Relaxed structures: TiPt4S3Se7

One point defect at a time was put into TiPt4S3Se7: Se-on-S antisite (site 3 of 3); Se vacancy (site 1 of 7); Se-on-Pt antisite (site 1 of 4). The perfect cell has 45 atoms. Its lattice was held, and the atoms relaxed.

TiPt4S3Se7 (P3m1), relaxed in r2SCAN+D3(BJ):
{"group": "P3m1", "cell": {"a": 3.643, "c": 27.079}, "sites": [["Pt", "1a", 0, 0, 0.0053], ["Pt", "1a", 0, 0, 0.194], ["Pt", "1a", 0, 0, 0.5978], ["Pt", "1a", 0, 0, 0.8018], ["S", "1c", "2/3", "1/3", 0.15], ["S", "1c", "2/3", "1/3", 0.3481], ["S", "1c", "2/3", "1/3", 0.5535], ["Se", "1b", "1/3", "2/3", 0.0547], ["Se", "1b", "1/3", "2/3", 0.2431], ["Se", "1b", "1/3", "2/3", 0.4509], ["Se", "1b", "1/3", "2/3", 0.6466], ["Se", "1b", "1/3", "2/3", 0.8514], ["Se", "1c", "2/3", "1/3", 0.7521], ["Se", "1c", "2/3", "1/3", 0.9556], ["Ti", "1a", 0, 0, 0.3951]]}

TiPt4S3Se7 (P3m1), relaxed in rVV10:
{"group": "P3m1", "cell": {"a": 3.725, "c": 26.712}, "sites": [["Pt", "1a", 0, 0, 0.1986], ["Pt", "1a", 0, 0, 0.4015], ["Pt", "1a", 0, 0, 0.8058], ["Pt", "1a", 0, 0, 0.9959], ["S", "1b", "1/3", "2/3", 0.4471], ["S", "1b", "1/3", "2/3", 0.6522], ["S", "1b", "1/3", "2/3", 0.8512], ["Se", "1b", "1/3", "2/3", 0.0472], ["Se", "1b", "1/3", "2/3", 0.2499], ["Se", "1c", "2/3", "1/3", 0.1473], ["Se", "1c", "2/3", "1/3", 0.3512], ["Se", "1c", "2/3", "1/3", 0.5474], ["Se", "1c", "2/3", "1/3", 0.7552], ["Se", "1c", "2/3", "1/3", 0.9448], ["Ti", "1a", 0, 0, 0.6048]]}

A neutral Se-on-S antisite (site 3 of 3) in TiPt4S3Se7 (P3m1), 45-atom cell, relaxed in r2SCAN+D3(BJ):
{"group": "P31m", "cell": {"a": 6.309, "c": 27.079}, "sites": [["Pt", "3c", 0, 0.3333, 0.1932], ["Pt", "3c", 0, 0.3333, 0.0052], ["Pt", "3c", 0, 0.3334, 0.8027], ["Pt", "3c", 0, 0.3372, 0.5996], ["S", "1a", 0, 0, 0.1492], ["S", "1a", 0, 0, 0.3468], ["S", "2b", "1/3", "2/3", 0.1492], ["S", "2b", "1/3", "2/3", 0.3468], ["S", "2b", "1/3", "2/3", 0.5551], ["Se", "1a", 0, 0, 0.5502], ["Se", "1a", 0, 0, 0.7532], ["Se", "1a", 0, 0, 0.9555], ["Se", "2b", "1/3", "2/3", 0.753], ["Se", "2b", "1/3", "2/3", 0.9555], ["Se", "3c", 0, 0.6661, 0.4497], ["Se", "3c", 0, 0.6667, 0.2423], ["Se", "3c", 0, 0.6667, 0.0546], ["Se", "3c", 0, 0.6668, 0.8523], ["Se", "3c", 0, 0.6705, 0.6486], ["Ti", "3c", 0, 0.3332, 0.3938]]}

A neutral Se-on-S antisite (site 3 of 3) in TiPt4S3Se7 (P3m1), 45-atom cell, relaxed in rVV10:
{"group": "P31m", "cell": {"a": 6.453, "c": 26.712}, "sites": [["Pt", "3c", 0, "1/3", 0.1936], ["Pt", "3c", 0, 0.3333, 0.004], ["Pt", "3c", 0, 0.3334, 0.8022], ["Pt", "3c", 0, 0.3375, 0.6002], ["S", "1a", 0, 0, 0.1483], ["S", "1a", 0, 0, 0.3465], ["S", "2b", "1/3", "2/3", 0.1483], ["S", "2b", "1/3", "2/3", 0.3467], ["S", "2b", "1/3", "2/3", 0.5544], ["Se", "1a", 0, 0, 0.5492], ["Se", "1a", 0, 0, 0.751], ["Se", "1a", 0, 0, 0.9528], ["Se", "2b", "1/3", "2/3", 0.7509], ["Se", "2b", "1/3", "2/3", 0.9528], ["Se", "3c", 0, 0.6661, 0.4515], ["Se", "3c", 0, 0.6666, 0.2441], ["Se", "3c", 0, 0.6667, 0.0551], ["Se", "3c", 0, 0.6668, 0.8534], ["Se", "3c", 0, 0.6709, 0.6507], ["Ti", "3c", 0, 0.3329, 0.394]]}

A neutral Se vacancy (site 1 of 7) in TiPt4S3Se7 (P3m1), 45-atom cell, relaxed in r2SCAN+D3(BJ):
{"group": "P31m", "cell": {"a": 6.309, "c": 27.079}, "sites": [["Pt", "3c", 0, 0.666, 0.1907], ["Pt", "3c", 0, 0.6664, 0.8061], ["Pt", "3c", 0, 0.6666, 0.599], ["Pt", "3c", 0, 0.6732, 0.0031], ["S", "3c", 0, 0.3313, 0.1463], ["S", "3c", 0, 0.3333, 0.3472], ["S", "3c", 0, 0.3334, 0.5546], ["Se", "1a", 0, 0, 0.2392], ["Se", "1a", 0, 0, 0.4501], ["Se", "1a", 0, 0, 0.6479], ["Se", "1a", 0, 0, 0.8564], ["Se", "2b", "1/3", "2/3", 0.0528], ["Se", "2b", "1/3", "2/3", 0.2398], ["Se", "2b", "1/3", "2/3", 0.4501], ["Se", "2b", "1/3", "2/3", 0.6478], ["Se", "2b", "1/3", "2/3", 0.8554], ["Se", "3c", 0, 0.3299, 0.9558], ["Se", "3c", 0, 0.3334, 0.7563], ["Ti", "3c", 0, 0.6667, 0.3941]]}

A neutral Se vacancy (site 1 of 7) in TiPt4S3Se7 (P3m1), 45-atom cell, relaxed in rVV10:
{"group": "P31m", "cell": {"a": 6.453, "c": 26.712}, "sites": [["Pt", "3c", 0, 0.6658, 0.1917], ["Pt", "3c", 0, 0.666, 0.8038], ["Pt", "3c", 0, 0.6666, 0.5996], ["Pt", "3c", 0, 0.6728, 0.0024], ["S", "3c", 0, 0.3318, 0.146], ["S", "3c", 0, 0.3334, 0.5539], ["S", "3c", 0, 0.3334, 0.3477], ["Se", "1a", 0, 0, 0.2417], ["Se", "1a", 0, 0, 0.4525], ["Se", "1a", 0, 0, 0.6501], ["Se", "1a", 0, 0, 0.8563], ["Se", "2b", "1/3", "2/3", 0.0537], ["Se", "2b", "1/3", "2/3", 0.2423], ["Se", "2b", "1/3", "2/3", 0.4525], ["Se", "2b", "1/3", "2/3", 0.6499], ["Se", "2b", "1/3", "2/3", 0.8548], ["Se", "3c", 0, 0.3276, 0.9534], ["Se", "3c", 0, 0.3329, 0.7525], ["Ti", "3c", 0, 0.6665, 0.3948]]}

A neutral Se-on-Pt antisite (site 1 of 4) in TiPt4S3Se7 (P3m1), 45-atom cell, relaxed in r2SCAN+D3(BJ):
{"group": "P31m", "cell": {"a": 6.309, "c": 27.079}, "sites": [["Pt", "1a", 0, 0, 0.1971], ["Pt", "1a", 0, 0, 0.5977], ["Pt", "1a", 0, 0, 0.7982], ["Pt", "2b", "1/3", "2/3", 0.0041], ["Pt", "2b", "1/3", "2/3", 0.1971], ["Pt", "2b", "1/3", "2/3", 0.5977], ["Pt", "2b", "1/3", "2/3", 0.7987], ["S", "3c", 0, 0.6666, 0.1529], ["S", "3c", 0, 0.6666, 0.5534], ["S", "3c", 0, 0.6667, 0.3498], ["Se", "1a", 0, 0, 0.004], ["Se", "3c", 0, 0.3324, 0.8483], ["Se", "3c", 0, 0.3332, 0.246], ["Se", "3c", 0, 0.3332, 0.6464], ["Se", "3c", 0, 0.3333, 0.4525], ["Se", "3c", 0, 0.3443, 0.0566], ["Se", "3c", 0, 0.6507, 0.9509], ["Se", "3c", 0, 0.6661, 0.7491], ["Ti", "1a", 0, 0, 0.3968], ["Ti", "2b", "1/3", "2/3", 0.3967]]}

A neutral Se-on-Pt antisite (site 1 of 4) in TiPt4S3Se7 (P3m1), 45-atom cell, relaxed in rVV10:
{"group": "P31m", "cell": {"a": 6.453, "c": 26.712}, "sites": [["Pt", "1a", 0, 0, 0.197], ["Pt", "1a", 0, 0, 0.5982], ["Pt", "1a", 0, 0, 0.798], ["Pt", "2b", "1/3", "2/3", 0.0031], ["Pt", "2b", "1/3", "2/3", 0.1969], ["Pt", "2b", "1/3", "2/3", 0.5983], ["Pt", "2b", "1/3", "2/3", 0.7985], ["S", "3c", 0, 0.6665, 0.1514], ["S", "3c", 0, 0.6666, 0.5527], ["S", "3c", 0, 0.6667, 0.3495], ["Se", "1a", 0, 0, 0.0036], ["Se", "3c", 0, 0.3327, 0.8499], ["Se", "3c", 0, 0.3332, 0.2473], ["Se", "3c", 0, 0.3333, 0.6485], ["Se", "3c", 0, 0.3334, 0.4541], ["Se", "3c", 0, 0.3464, 0.0576], ["Se", "3c", 0, 0.6512, 0.9482], ["Se", "3c", 0, 0.6663, 0.7473], ["Ti", "1a", 0, 0, 0.3969], ["Ti", "2b", "1/3", "2/3", 0.3967]]}
